Relaxed structures: Ti3C2Ge

In Ti3C2Ge, one Ti atom in 24 (6-fold site) was replaced by Zr or Nb. All runs used one cell of 48 atoms, in which the atoms and the lattice relaxed.

Ti3C2Ge (P63/mmc), relaxed in PBEsol (Quantum ESPRESSO):
{"group": "P6_3/mmc", "cell": {"a": 3.064, "c": 17.707}, "sites": [["C", "4f", "1/3", "2/3", 0.0716], ["Ge", "2b", 0, 0, 0.25], ["Ti", "2a", 0, 0, 0], ["Ti", "4f", "1/3", "2/3", 0.6327]]}

Zr substituting for Ti (6-fold site) in Ti3C2Ge (P63/mmc), 1 in 24, relaxed in PBEsol (Quantum ESPRESSO):
{"group": "P-3m1", "cell": {"a": 6.154, "c": 17.766}, "sites": [["C", "2d", "1/3", "2/3", 0.072], ["C", "2d", "1/3", "2/3", 0.4288], ["C", "6i", 0.1668, 0.3335, 0.5712], ["C", "6i", 0.1705, 0.341, 0.9252], ["Ge", "2c", 0, 0, 0.251], ["Ge", "6i", 0.0022, 0.5011, 0.2516], ["Ti", "1b", 0, 0, 0.5], ["Ti", "2d", "1/3", "2/3", 0.632], ["Ti", "2d", "1/3", "2/3", 0.8642], ["Ti", "3e", 0, 0.5, 0], ["Ti", "3f", 0, 0.5, 0.5], ["Ti", "6i", 0.1666, 0.3332, 0.3682], ["Ti", "6i", 0.1681, 0.3362, 0.1345], ["Zr", "1a", 0, 0, 0]]}

Nb substituting for Ti (6-fold site) in Ti3C2Ge (P63/mmc), 1 in 24, relaxed in PBEsol (Quantum ESPRESSO):
{"group": "P-3m1", "cell": {"a": 6.136, "c": 17.733}, "sites": [["C", "2d", "1/3", "2/3", 0.0718], ["C", "2d", "1/3", "2/3", 0.4287], ["C", "6i", 0.1667, 0.3334, 0.5714], ["C", "6i", 0.1682, 0.3365, 0.9274], ["Ge", "2c", 0, 0, 0.2505], ["Ge", "6i", 0.0008, 0.5004, 0.2507], ["Nb", "1a", 0, 0, 0], ["Ti", "1b", 0, 0, 0.5], ["Ti", "2d", "1/3", "2/3", 0.6324], ["Ti", "2d", "1/3", "2/3", 0.8666], ["Ti", "3e", 0, 0.5, 0], ["Ti", "3f", 0, 0.5, 0.5], ["Ti", "6i", 0.1667, 0.3334, 0.3676], ["Ti", "6i", 0.1674, 0.3348, 0.1336]]}
